Relaxed structures: Ti3Sn

In Ti3Sn, one Sn atom in 6 was replaced by Li, V or Pt. All runs used one cell of 24 atoms, in which the atoms and the lattice relaxed.

Ti3Sn (P63/mmc), relaxed in r2SCAN+D3(BJ)+SOC:
{"group": "P6_3/mmc", "cell": {"a": 5.85, "c": 4.716}, "sites": [["Sn", "2c", "1/3", "2/3", 0.25], ["Ti", "6h", 0.1647, 0.3294, 0.75]]}

Li substituting for Sn in Ti3Sn (P63/mmc), 1 in 6, relaxed in r2SCAN:
{"group": "R32", "cell": {"a": 10.169, "c": 14.214}, "sites": [["Li", "3b", 0, 0, 0.5], ["Sn", "6c", 0, 0, 0.1668], ["Sn", "9d", 0, 0.6661, 0], ["Ti", "9d", 0, 0.1699, 0], ["Ti", "9e", 0, 0.497, 0.5], ["Ti", "18f", 0.001, 0.5005, 0.1663], ["Ti", "18f", 0.001, 0.1674, 0.6649]]}

Li substituting for Sn in Ti3Sn (P63/mmc), 1 in 6, relaxed in PBEsol:
{"group": "R32", "cell": {"a": 10.07, "c": 14.084}, "sites": [["Li", "3a", 0, 0, 0], ["Sn", "6c", 0, 0, 0.3335], ["Sn", "9e", 0, 0.6663, 0.5], ["Ti", "9d", 0, 0.4962, 0], ["Ti", "9e", 0, 0.1709, 0.5], ["Ti", "18f", 0.0007, 0.1679, 0.1651], ["Ti", "18f", 0.0009, 0.5001, 0.6663]]}

Li substituting for Sn in Ti3Sn (P63/mmc), 1 in 6, relaxed in r2SCAN+D3(BJ)+SOC:
{"group": "R32", "cell": {"a": 10.093, "c": 14.113}, "sites": [["Li", "3b", 0, 0, 0.5], ["Sn", "6c", 0, 0, 0.1668], ["Sn", "9d", 0, 0.6662, 0], ["Ti", "9d", 0, 0.1702, 0], ["Ti", "9e", 0, 0.4971, 0.5], ["Ti", "18f", 0.001, 0.1672, 0.6647], ["Ti", "18f", 0.0014, 0.5007, 0.1662]]}

V substituting for Sn in Ti3Sn (P63/mmc), 1 in 6, relaxed in r2SCAN:
{"group": "R32", "cell": {"a": 10.148, "c": 14.228}, "sites": [["Sn", "6c", 0, 0, 0.3353], ["Sn", "9e", 0, 0.6684, 0.5], ["Ti", "9d", 0, 0.4984, 0], ["Ti", "9e", 0, 0.173, 0.5], ["Ti", "18f", 0.0014, 0.164, 0.8376], ["Ti", "18f", 0.0115, 0.5038, 0.6662], ["V", "3a", 0, 0, 0]]}

V substituting for Sn in Ti3Sn (P63/mmc), 1 in 6, relaxed in PBEsol:
{"group": "R32", "cell": {"a": 10.053, "c": 14.106}, "sites": [["Sn", "6c", 0, 0, 0.3361], ["Sn", "9e", 0, 0.6685, 0.5], ["Ti", "9d", 0, 0.4974, 0], ["Ti", "9e", 0, 0.175, 0.5], ["Ti", "18f", 0.0012, 0.1637, 0.8372], ["Ti", "18f", 0.0111, 0.5031, 0.666], ["V", "3a", 0, 0, 0]]}

V substituting for Sn in Ti3Sn (P63/mmc), 1 in 6, relaxed in r2SCAN+D3(BJ)+SOC:
{"group": "R32", "cell": {"a": 10.078, "c": 14.137}, "sites": [["Sn", "6c", 0, 0, 0.1648], ["Sn", "9d", 0, 0.6684, 0], ["Ti", "9d", 0, 0.1727, 0], ["Ti", "9e", 0, 0.4984, 0.5], ["Ti", "18f", 0.0012, 0.1641, 0.3374], ["Ti", "18f", 0.011, 0.5035, 0.1661], ["V", "3b", 0, 0, 0.5]]}

Pt substituting for Sn in Ti3Sn (P63/mmc), 1 in 6, relaxed in r2SCAN:
{"group": "R32", "cell": {"a": 10.096, "c": 14.304}, "sites": [["Pt", "3a", 0, 0, 0], ["Sn", "6c", 0, 0, 0.3348], ["Sn", "9e", 0, 0.6671, 0.5], ["Ti", "9d", 0, 0.4979, 0], ["Ti", "9e", 0, 0.1721, 0.5], ["Ti", "18f", 0.0007, 0.1641, 0.8341], ["Ti", "18f", 0.006, 0.5037, 0.6667]]}

Pt substituting for Sn in Ti3Sn (P63/mmc), 1 in 6, relaxed in PBEsol:
{"group": "R32", "cell": {"a": 10.002, "c": 14.181}, "sites": [["Pt", "3b", 0, 0, 0.5], ["Sn", "6c", 0, 0, 0.1647], ["Sn", "9d", 0, 0.6672, 0], ["Ti", "9d", 0, 0.1736, 0], ["Ti", "9e", 0, 0.4971, 0.5], ["Ti", "18f", 0.0007, 0.1645, 0.334], ["Ti", "18f", 0.0056, 0.5028, 0.1666]]}

Pt substituting for Sn in Ti3Sn (P63/mmc), 1 in 6, relaxed in r2SCAN+D3(BJ)+SOC:
{"group": "R32", "cell": {"a": 10.027, "c": 14.208}, "sites": [["Pt", "3b", 0, 0, 0.5], ["Sn", "6c", 0, 0, 0.1651], ["Sn", "9d", 0, 0.6672, 0], ["Ti", "9d", 0, 0.1722, 0], ["Ti", "9e", 0, 0.4979, 0.5], ["Ti", "18f", 0.0008, 0.1642, 0.3341], ["Ti", "18f", 0.0059, 0.5035, 0.1667]]}
